Relaxed structures: Hf5Ru4Zn

One point defect at a time was put into Hf5Ru4Zn: Zn vacancy; Hf vacancy (site 1 of 3). The perfect cell has 40 atoms. Its lattice was held, and the atoms relaxed.

Hf5Ru4Zn (P4/mmm), relaxed in PBEsol:
{"group": "P4/mmm", "cell": {"a": 3.211, "c": 16.175}, "sites": [["Hf", "1a", 0, 0, 0], ["Hf", "2g", 0, 0, 0.1985], ["Hf", "2g", 0, 0, 0.3965], ["Ru", "2h", 0.5, 0.5, 0.0993], ["Ru", "2h", 0.5, 0.5, 0.2983], ["Zn", "1d", 0.5, 0.5, 0.5]]}

A neutral Zn vacancy in Hf5Ru4Zn (P4/mmm), 40-atom cell, relaxed in r2SCAN:
{"group": "I4/mmm", "cell": {"a": 6.46, "c": 32.612}, "sites": [["Hf", "8f", 0.25, 0.25, 0.25], ["Hf", "16m", 0.2451, 0.2451, 0.4493], ["Hf", "16m", 0.2497, 0.2497, 0.1504], ["Ru", "4e", 0, 0, 0.0991], ["Ru", "4e", 0, 0, 0.2], ["Ru", "4e", 0, 0, 0.2997], ["Ru", "4e", 0, 0, 0.399], ["Ru", "8g", 0, 0.5, 0.1003], ["Ru", "8g", 0, 0.5, 0.2002], ["Zn", "2a", 0, 0, 0], ["Zn", "4c", 0, 0.5, 0]]}

A neutral Zn vacancy in Hf5Ru4Zn (P4/mmm), 40-atom cell, relaxed in PBEsol:
{"group": "I4/mmm", "cell": {"a": 6.421, "c": 32.35}, "sites": [["Hf", "8f", 0.25, 0.25, 0.25], ["Hf", "16m", 0.245, 0.245, 0.4494], ["Hf", "16m", 0.2496, 0.2496, 0.1503], ["Ru", "4e", 0, 0, 0.099], ["Ru", "4e", 0, 0, 0.2], ["Ru", "4e", 0, 0, 0.2997], ["Ru", "4e", 0, 0, 0.399], ["Ru", "8g", 0, 0.5, 0.1002], ["Ru", "8g", 0, 0.5, 0.2001], ["Zn", "2a", 0, 0, 0], ["Zn", "4c", 0, 0.5, 0]]}

A neutral Hf vacancy (site 1 of 3) in Hf5Ru4Zn (P4/mmm), 40-atom cell, relaxed in r2SCAN:
{"group": "I4/mmm", "cell": {"a": 6.46, "c": 32.612}, "sites": [["Hf", "2b", 0, 0, 0.5], ["Hf", "4c", 0, 0.5, 0], ["Hf", "4e", 0, 0, 0.0934], ["Hf", "4e", 0, 0, 0.1964], ["Hf", "4e", 0, 0, 0.3027], ["Hf", "4e", 0, 0, 0.4028], ["Hf", "8g", 0, 0.5, 0.0976], ["Hf", "8g", 0, 0.5, 0.1973], ["Ru", "16m", 0.2467, 0.2467, 0.4501], ["Ru", "16m", 0.249, 0.249, 0.1492], ["Zn", "8f", 0.25, 0.25, 0.25]]}

A neutral Hf vacancy (site 1 of 3) in Hf5Ru4Zn (P4/mmm), 40-atom cell, relaxed in PBEsol:
{"group": "I4/mmm", "cell": {"a": 6.421, "c": 32.35}, "sites": [["Hf", "2b", 0, 0, 0.5], ["Hf", "4c", 0, 0.5, 0], ["Hf", "4e", 0, 0, 0.0936], ["Hf", "4e", 0, 0, 0.1966], ["Hf", "4e", 0, 0, 0.3026], ["Hf", "4e", 0, 0, 0.4027], ["Hf", "8g", 0, 0.5, 0.0976], ["Hf", "8g", 0, 0.5, 0.1974], ["Ru", "16m", 0.2473, 0.2473, 0.4503], ["Ru", "16m", 0.249, 0.249, 0.149], ["Zn", "8f", 0.25, 0.25, 0.25]]}
